HfSi5C4Ge2 (Pmm2)

HfSi5C4Ge2 was built from SnSi5C4Ge2 (Pmm2; itself made from SiC by substitution) by replacing Sn by Hf.

Method
GPAW relaxed the cell in PBE, with GPAW's PBE PAW data sets, plane waves to 550 eV, Gaussian smearing of 0.1 eV. A copy was also relaxed with the machine-learned potential PET-OMat-S.

Computing times, on virtual CPUs of a shared server
Method | k-points | One run
PBE (GPAW) | 9×9×2 | 3.2 min on 2 CPUs
PET-OMat-S | n/a | under 1 s on 1 CPU
One run is the wall time to compute the 12-atom cell from scratch, at fixed geometry with those k-points, plus any analysis of its bands, orbitals and charges, which differs between methods.

The density of states is a broadened average over interpolated bands, and can be 20% or more from the value at the Fermi level itself. The formation energy's elemental references include diamond-cubic C. A review of the runs doubts the density of states, as the average over energy may be far from the value at the Fermi level itself, and can even change the other way.

Structure
Orthorhombic, Pmm2 (No. 25), with a = 3.389 Å, b = 3.401 Å, c = 15.157 Å
C 1d (1/2, 1/2, 0.7984), 1a (0, 0, 0.6649), 1d (1/2, 1/2, 0.5309), 1a (0, 0, 0.3521)
Si 1b (0, 1/2, 0.7301), 1c (1/2, 0, 0.5945), 1c (1/2, 0, 0.2941), 1b (0, 1/2, 0.0759), 1c (1/2, 0, 0.8643)
Ge 1a (0, 0, 0.9726), 1d (1/2, 1/2, 0.1810)
Hf 1b (0, 1/2, 0.4412)

Stability
At 0 K, PET-OMat-S finds no imaginary vibration in a supercell of 48 atoms. In PBE it is unstable against its elements.

Properties
Property | Method and value
Formation energy (eV/atom) | PBE gives 0.164, PET-OMat-S gives 0.127
Volume per atom (Å³) | PBE gives 14.56, PET-OMat-S gives 14.46
Bulk modulus (GPa) | PET-OMat-S gives 131
Density of states within 0.4 eV of E_F (states/eV per atom) | PBE gives 0.19

It has no band gap in PBE.